Computed properties of NaLaMoO5 (P4/nmm)

This crystal was modelled from KLaMoO5 (P4/nmm) by replacing K by Na.

Method
VASP relaxed the cell in PBEsol, with PBE PAW potentials (O, Na_pv, Mo_sv, La), a 520 eV cutoff, Gaussian smearing of 0.02 eV. That geometry also served for the hybrid HSE06@PBE (GPAW). A copy was also relaxed with the machine-learned potential PET-MAD-S 1.6.

Computing times, on virtual CPUs of a shared server
Method | k-points | One run
PBEsol (VASP) | 4×4×3 | not given
r2SCAN (VASP) | 4×4×3 | not given
HSE06@PBE (GPAW) | 2×2×2 | 3.9 min on 4 CPUs
PET-MAD-S 1.6 | n/a | under 1 s on 1 CPU
One run is the wall time to compute the 16-atom cell from scratch, at fixed geometry with those k-points, plus any analysis of its bands, orbitals and charges, which differs between methods.

A machine-learned potential finds that this structure, once disturbed, distorts and gains at least 113 meV per atom.

Properties
Band gap (eV): PBEsol gives 2.96, HSE06@PBE gives 4.81
Formation energy (eV/atom): PBEsol gives −2.529
Volume per atom (Å³): PBEsol gives 15.75, PET-MAD-S 1.6 gives 16.00
Long-wavelength refractive index: PBEsol gives 1.91

In PBEsol the gap is indirect; the valence edge is mainly O p; the conduction edge is mainly Mo d.

Stability
At 0 K, PBEsol finds it unstable, with imaginary vibration at the zone centre (down to 74i cm⁻¹).

Structure
The crystal is tetragonal (P4/nmm). Its primitive cell in fractional coordinates:
a, b, c = 5.694, 5.694, 7.769 Å; α, β, γ = 90°, 90°, 90°
O 0 0.5 0.9804
O 0.5 0 0.0196
O 0.7773 0.7227 0.6819
O 0.2227 0.2773 0.6819
O 0.7227 0.7773 0.3181
O 0.2227 0.7227 0.6819
O 0.7773 0.2773 0.6819
O 0.7227 0.2227 0.3181
O 0.2773 0.2227 0.3181
O 0.2773 0.7773 0.3181
Na 0.5 0.5 0
Na 0 0 0
Mo 0 0.5 0.7539
Mo 0.5 0 0.2461
La 0 0 0.5
La 0.5 0.5 0.5

La has 8 O at 2.47 Å.